Relaxed structures: Ti3Sn

A uniaxial stress strained Ti3Sn along [0001]. Positive strain is tensile. The atoms and the rest of the lattice relaxed, so that the only stress is the imposed one.

Ti3Sn (P63/mmc), -0.75% uniaxial strain along [0001], relaxed in r2SCAN (VASP):
{"group": "P6_3/mmc", "cell": {"a": 5.902, "c": 4.717}, "sites": [["Sn", "2c", "1/3", "2/3", 0.25], ["Ti", "6h", 0.1645, 0.3289, 0.75]]}

Ti3Sn (P63/mmc), -0.75% uniaxial strain along [0001], relaxed in PBEsol (GPAW):
{"group": "P6_3/mmc", "cell": {"a": 5.846, "c": 4.663}, "sites": [["Sn", "2c", "1/3", "2/3", 0.25], ["Ti", "6h", 0.1639, 0.3279, 0.75]]}

Ti3Sn (P63/mmc), +0.75% uniaxial strain along [0001], relaxed in r2SCAN (VASP):
{"group": "P6_3/mmc", "cell": {"a": 5.881, "c": 4.788}, "sites": [["Sn", "2c", "1/3", "2/3", 0.25], ["Ti", "6h", 0.1649, 0.3297, 0.75]]}

Ti3Sn (P63/mmc), +0.75% uniaxial strain along [0001], relaxed in PBEsol (GPAW):
{"group": "P6_3/mmc", "cell": {"a": 5.823, "c": 4.733}, "sites": [["Sn", "2c", "1/3", "2/3", 0.25], ["Ti", "6h", 0.1643, 0.3286, 0.75]]}

Ti3Sn (P63/mmc), +1.5% uniaxial strain along [0001], relaxed in r2SCAN (VASP):
{"group": "P6_3/mmc", "cell": {"a": 5.871, "c": 4.824}, "sites": [["Sn", "2c", "1/3", "2/3", 0.25], ["Ti", "6h", 0.165, 0.3301, 0.75]]}

Ti3Sn (P63/mmc), +1.5% uniaxial strain along [0001], relaxed in PBEsol (GPAW):
{"group": "P6_3/mmc", "cell": {"a": 5.813, "c": 4.769}, "sites": [["Sn", "2c", "1/3", "2/3", 0.25], ["Ti", "6h", 0.1645, 0.3289, 0.75]]}

Ti3Sn (P63/mmc), +1.5% uniaxial strain along [0001], other dimensions held, relaxed in r2SCAN (VASP):
{"group": "P6_3/mmc", "cell": {"a": 5.891, "c": 4.824}, "sites": [["Sn", "2c", "1/3", "2/3", 0.25], ["Ti", "6h", 0.165, 0.3299, 0.75]]}

Ti3Sn (P63/mmc), +1.5% uniaxial strain along [0001], other dimensions held, relaxed in PBEsol (GPAW):
{"group": "P6_3/mmc", "cell": {"a": 5.835, "c": 4.769}, "sites": [["Sn", "2c", "1/3", "2/3", 0.25], ["Ti", "6h", 0.1644, 0.3287, 0.75]]}
